Crystal record: NiAg2In3 (Imma)

NiAg2In3 was derived from NiIn (P6/mmm) by replacing 66.7% of the Ni by Ag in an ordered pattern.

Structure relaxed by r2SCAN in the program VASP. Relaxed separately: PBEsol (VASP) and the machine-learned potential PET-OMat-S.

Computing times, on virtual CPUs of a shared Intel Xeon server
Method | k-points | One run
r2SCAN (VASP) | 7×7×7 | not given
r2SCAN (GPAW) | 7×7×7 | 14 min on 8 CPUs
PBEsol (VASP) | 7×7×7 | not given
v2-sregTM (VASP) | 7×7×7 | not given
PET-OMat-S | n/a | under 1 s on 1 CPU
One run is the wall time to compute the 12-atom cell from scratch, at fixed geometry with those k-points, plus any analysis of its bands, orbitals and charges, which differs between methods.

The properties listed below are for a state with no moment on Ni. The density of states is a broadened average over interpolated bands, and can be 20% or more from the value at the Fermi level itself.

The crystal is orthorhombic (Imma). Its primitive cell in POSCAR format:
NiAg2In3
1.0
5.6595 0 0
-2.8297 4.7585 4.6192
-2.8297 -4.7585 4.6192
Ag Ni In
4 2 6
Direct
0.5065 0 0
0.9935 0.5 0.5
0.75 0.75 0.25
0.75 0.25 0.75
0.25 0.25 0.75
0.25 0.75 0.25
0.0262 0 0
0.4738 0.5 0.5
0.25 0.5697 0.9303
0.75 0.0697 0.4303
0.75 0.4303 0.0697
0.25 0.9303 0.5697

At 0 K, PET-OMat-S finds no imaginary vibration in a supercell of 24 atoms. Its r2SCAN energy of mixing from NiIn and AgIn in the P6/mmm structure is +43 meV/atom.

Formation energy (eV/atom): r2SCAN gives −0.045, PBEsol gives −0.043, PET-OMat-S gives −0.019
Volume per atom (Å³): r2SCAN gives 20.73, PBEsol gives 20.22, PET-OMat-S gives 21.46
Bulk modulus (GPa): PET-OMat-S gives 70
Density of states within 0.4 eV of E_F (states/eV per atom): r2SCAN gives 0.34, PBEsol gives 0.35

It has no band gap in r2SCAN.